Relaxed structures: AgH4C2N3S2

In AgH4C2N3S2, every S atom was replaced by O, Se or Te. Each began in the structure of AgH4C2N3S2, and the atoms and the lattice relaxed within its symmetry.

AgH4C2N3S2 (P21/c), relaxed in rVV10 (our DFT code):
{"group": "P2_1/c", "cell": {"a": 4.366, "b": 16.543, "c": 9.151, "beta": 110.77}, "sites": [["Ag", "4e", 0.2072, 0.5728, 0.0134], ["C", "4e", 0.1134, 0.168, 0.2226], ["C", "4e", 0.4398, 0.105, 0.8028], ["H", "4e", 0.0841, 0.1276, 0.0065], ["H", "4e", 0.1948, 0.7406, 0.7627], ["H", "4e", 0.2425, 0.7271, 0.4531], ["H", "4e", 0.3754, 0.0779, 0.1656], ["N", "4e", 0.1185, 0.7236, 0.335], ["N", "4e", 0.2072, 0.123, 0.1244], ["N", "4e", 0.3797, 0.6608, 0.666], ["S", "4e", 0.1876, 0.0265, 0.7657], ["S", "4e", 0.2841, 0.1559, 0.4254]]}

AgH4C2N3S2 (P21/c), relaxed in r2SCAN+D3(BJ) (our DFT code):
{"group": "P2_1/c", "cell": {"a": 4.356, "b": 16.346, "c": 9.115, "beta": 111.09}, "sites": [["Ag", "4e", 0.1989, 0.5751, 0.0195], ["C", "4e", 0.1145, 0.1677, 0.2202], ["C", "4e", 0.4347, 0.1051, 0.7984], ["H", "4e", 0.0852, 0.1293, 0.004], ["H", "4e", 0.1952, 0.7419, 0.7641], ["H", "4e", 0.2427, 0.7268, 0.4542], ["H", "4e", 0.3755, 0.0785, 0.162], ["N", "4e", 0.1185, 0.7231, 0.3365], ["N", "4e", 0.2088, 0.1238, 0.1214], ["N", "4e", 0.3838, 0.6607, 0.6687], ["S", "4e", 0.1801, 0.027, 0.7583], ["S", "4e", 0.2868, 0.154, 0.4218]]}

AgH4C2N3S2 (P21/c), relaxed in LDA (CP2K):
{"group": "P2_1/c", "cell": {"a": 4.23, "b": 15.972, "c": 9.051, "beta": 111.44}, "sites": [["Ag", "4e", 0.1844, 0.5761, 0.0248], ["C", "4e", 0.1141, 0.1667, 0.2174], ["C", "4e", 0.4425, 0.1077, 0.798], ["H", "4e", 0.0737, 0.1257, 0.9984], ["H", "4e", 0.2004, 0.7381, 0.7657], ["H", "4e", 0.2528, 0.7273, 0.4614], ["H", "4e", 0.3862, 0.0736, 0.1627], ["N", "4e", 0.1223, 0.7241, 0.34], ["N", "4e", 0.2056, 0.1196, 0.1191], ["N", "4e", 0.3622, 0.6637, 0.6652], ["S", "4e", 0.1755, 0.0295, 0.7555], ["S", "4e", 0.2937, 0.1535, 0.4212]]}

AgH4C2N3Se2 (P21/c), relaxed in r2SCAN+D3(BJ) (our DFT code):
{"group": "P2_1/c", "cell": {"a": 4.405, "b": 16.982, "c": 9.297, "beta": 111.16}, "sites": [["Ag", "4e", 0.2317, 0.5639, 0.022], ["C", "4e", 0.1004, 0.1705, 0.2161], ["C", "4e", 0.4386, 0.1088, 0.803], ["H", "4e", 0.0835, 0.1342, 0.0055], ["H", "4e", 0.2035, 0.7421, 0.7685], ["H", "4e", 0.2392, 0.7313, 0.4549], ["H", "4e", 0.3649, 0.0851, 0.1618], ["N", "4e", 0.1261, 0.7245, 0.3393], ["N", "4e", 0.1982, 0.1284, 0.1211], ["N", "4e", 0.3917, 0.664, 0.6704], ["Se", "4e", 0.1784, 0.0235, 0.7678], ["Se", "4e", 0.2736, 0.1552, 0.4314]]}

AgH4C2N3Te2 (P21/c), relaxed in r2SCAN+D3(BJ) (our DFT code):
{"group": "P2_1/c", "cell": {"a": 4.704, "b": 17.524, "c": 9.916, "beta": 113.24}, "sites": [["Ag", "4e", 0.1962, 0.5688, 0.0331], ["C", "4e", 0.1065, 0.1731, 0.1983], ["C", "4e", 0.4673, 0.1199, 0.7994], ["H", "4e", 0.1001, 0.1412, 0.9999], ["H", "4e", 0.1877, 0.7447, 0.7896], ["H", "4e", 0.2194, 0.7329, 0.466], ["H", "4e", 0.364, 0.0927, 0.1509], ["N", "4e", 0.1133, 0.7244, 0.356], ["N", "4e", 0.2044, 0.1345, 0.1104], ["N", "4e", 0.3687, 0.6724, 0.6816], ["Te", "4e", 0.1798, 0.0283, 0.7649], ["Te", "4e", 0.2907, 0.1543, 0.4269]]}

AgH4C2N3Te2 (P21/c), relaxed in LDA (CP2K):
{"group": "P2_1/c", "cell": {"a": 4.621, "b": 17.137, "c": 9.816, "beta": 113.7}, "sites": [["Ag", "4e", 0.1926, 0.5685, 0.0356], ["C", "4e", 0.1022, 0.1731, 0.1963], ["C", "4e", 0.4821, 0.1226, 0.8004], ["H", "4e", 0.0868, 0.1391, 0.9942], ["H", "4e", 0.1925, 0.741, 0.7878], ["H", "4e", 0.2308, 0.7352, 0.471], ["H", "4e", 0.3657, 0.0891, 0.1515], ["N", "4e", 0.1182, 0.7265, 0.3574], ["N", "4e", 0.1979, 0.1322, 0.1082], ["N", "4e", 0.3443, 0.6757, 0.6786], ["Te", "4e", 0.185, 0.0301, 0.7657], ["Te", "4e", 0.2907, 0.1536, 0.4275]]}

AgH4C2N3Se2 (P21/c), held on the lattice of AgH4C2N3S2, relaxed in rVV10 (our DFT code):
{"group": "P2_1/c", "cell": {"a": 4.365, "b": 16.547, "c": 9.15, "beta": 110.75}, "sites": [["Ag", "4e", 0.2421, 0.5609, 0.0126], ["C", "4e", 0.1073, 0.1746, 0.2237], ["C", "4e", 0.4404, 0.1073, 0.8179], ["H", "4e", 0.0997, 0.1373, 0.0097], ["H", "4e", 0.2082, 0.7365, 0.7618], ["H", "4e", 0.2351, 0.7367, 0.452], ["H", "4e", 0.3862, 0.0874, 0.1695], ["N", "4e", 0.1212, 0.7303, 0.3337], ["N", "4e", 0.2137, 0.1316, 0.128], ["N", "4e", 0.3889, 0.6646, 0.6572], ["Se", "4e", 0.1763, 0.0187, 0.7842], ["Se", "4e", 0.2694, 0.1587, 0.4448]]}

AgH4C2N3Se2 (P21/c), held on the lattice of AgH4C2N3S2, relaxed in r2SCAN+D3(BJ) (our DFT code):
{"group": "P2_1/c", "cell": {"a": 4.361, "b": 16.335, "c": 9.124, "beta": 111.18}, "sites": [["Ag", "4e", 0.2419, 0.5613, 0.016], ["C", "4e", 0.1094, 0.1748, 0.2222], ["C", "4e", 0.438, 0.1076, 0.8147], ["H", "4e", 0.108, 0.1406, 0.0091], ["H", "4e", 0.2081, 0.7372, 0.7633], ["H", "4e", 0.2303, 0.7378, 0.4525], ["H", "4e", 0.3876, 0.0884, 0.1677], ["N", "4e", 0.1189, 0.7307, 0.3347], ["N", "4e", 0.2191, 0.1335, 0.1267], ["N", "4e", 0.3903, 0.6648, 0.6583], ["Se", "4e", 0.1738, 0.0197, 0.7771], ["Se", "4e", 0.2678, 0.1567, 0.4405]]}
